Na2HfAs2 (P-3m1)

This crystal was built from Na2ThAs2 (P-3m1) by replacing Th by Hf.

How was it computed?
We optimised the atoms and lattice with plane-wave r2SCAN in our DFT code, keeping the symmetry. We then ran the hybrid HSE06 (our DFT code) on the result. For comparison we relaxed it with PBEsol (VASP) and PBEsol+SOC (our DFT code).

Computing times, on virtual CPUs of a shared AMD EPYC server
Method | k-points | One run
r2SCAN (our DFT code) | 10×10×5 | 38 s on 1 CPU
r2SCAN (VASP) | 10×10×5 | not given
PBEsol (VASP) | 10×10×5 | not given
PBEsol+SOC (our DFT code) | 10×10×5 | 48 s on 1 CPU
TPSS (VASP) | 10×10×5 | not given
M06-SX (VASP) | 6×6×3 | not given
HSE06 (our DFT code) | 6×6×3 | 33 s on 2 CPUs
One run is the wall time to compute the 5-atom cell from scratch, at fixed geometry with those k-points, plus any analysis of its bands, orbitals and charges, which differs between methods.

The density of states is a broadened average over interpolated bands, and can be 20% or more from the value at the Fermi level itself.

Where are the atoms?
Trigonal, P-3m1 (No. 164), with a = 4.129 Å, c = 7.672 Å
Na 2d (1/3, 2/3, 0.371)
As 2d (2/3, 1/3, 0.188)
Hf 1a (0, 0, 0)

What does the calculation predict?
Property | r2SCAN | HSE06 | PBEsol | PBEsol+SOC
Band gap (eV) | 0.30 | 0.48 | 0.00 | 0.00
Formation energy (eV/atom) | −0.748 | n/a | −0.554 | −0.555
Volume per atom (Å³) | 22.65 | n/a | 22.57 | 22.58
Density of states at E_F (states/eV per atom) | n/a | n/a | 0.13 | 0.13
Highest phonon at Γ (cm⁻¹) | n/a | n/a | 216 | n/a

In r2SCAN the gap is indirect; the valence edge is mainly As p; the conduction edge is mainly Hf d.

What is known of its stability?
At 0 K, PBEsol finds no imaginary vibration at the zone centre.